Relaxed structures: CsFe2P2

In CsFe2P2, a fraction x of the P atoms was replaced by Sb. Every composition used one cell of 10 atoms with 4 of these sites, and the atoms and the lattice relaxed.

Cs2Fe4SbP3 (Amm2), relaxed in r2SCAN (VASP):
{"group": "Amm2", "cell": {"a": 5.477, "b": 5.465, "c": 14.81}, "sites": [["Cs", "2a", 0, 0, 0.9879], ["Cs", "2b", 0.5, 0, 0.4914], ["Fe", "8f", 0.2575, 0.2431, 0.2573], ["P", "2a", 0, 0, 0.3229], ["P", "2b", 0.5, 0, 0.1867], ["P", "2b", 0.5, 0, 0.8245], ["Sb", "2a", 0, 0, 0.6575]]}

CsFe2Sb2 (I4/mmm), spin-polarized, relaxed in PBEsol (our DFT code) (doubtful: the cells may differ in a second way, such as a distortion that only some of them made, so their differences needn't come from the stated change):
{"group": "I4/mmm", "cell": {"a": 3.609, "c": 18.458}, "sites": [["Cs", "2a", 0, 0, 0], ["Fe", "4d", 0, 0.5, 0.25], ["Sb", "4e", 0, 0, 0.3495]]}
